Relaxed structures: Tb3Al

A uniaxial stress strained Tb3Al along [111]. Positive strain is tensile. The atoms and the rest of the lattice relaxed, so that the only stress is the imposed one.

Tb3Al (Pm-3m), -2% uniaxial strain along [111], spin-polarized, relaxed in PBE (VASP):
{"group": "R-3m", "cell": {"a": 6.727, "c": 8.045}, "sites": [["Al", "3a", 0, 0, 0], ["Tb", "9e", 0, 0.5, 0]]}

Tb3Al (Pm-3m), -1% uniaxial strain along [111], spin-polarized, relaxed in PBE (VASP):
{"group": "R-3m", "cell": {"a": 6.711, "c": 8.127}, "sites": [["Al", "3a", 0, 0, 0], ["Tb", "9e", 0, 0.5, 0]]}

Tb3Al (Pm-3m), +1% uniaxial strain along [111], spin-polarized, relaxed in PBE (VASP):
{"group": "R-3m", "cell": {"a": 6.695, "c": 8.291}, "sites": [["Al", "3a", 0, 0, 0], ["Tb", "9e", 0, 0.5, 0]]}

Tb3Al (Pm-3m), +2% uniaxial strain along [111], spin-polarized, relaxed in PBE (VASP):
{"group": "R-3m", "cell": {"a": 6.687, "c": 8.373}, "sites": [["Al", "3a", 0, 0, 0], ["Tb", "9e", 0, 0.5, 0]]}

Tb3Al (Pm-3m), +2% uniaxial strain along [111], other dimensions held, spin-polarized, relaxed in PBE (VASP):
{"group": "R-3m", "cell": {"a": 6.703, "c": 8.373}, "sites": [["Al", "3a", 0, 0, 0], ["Tb", "9e", 0, 0.5, 0]]}
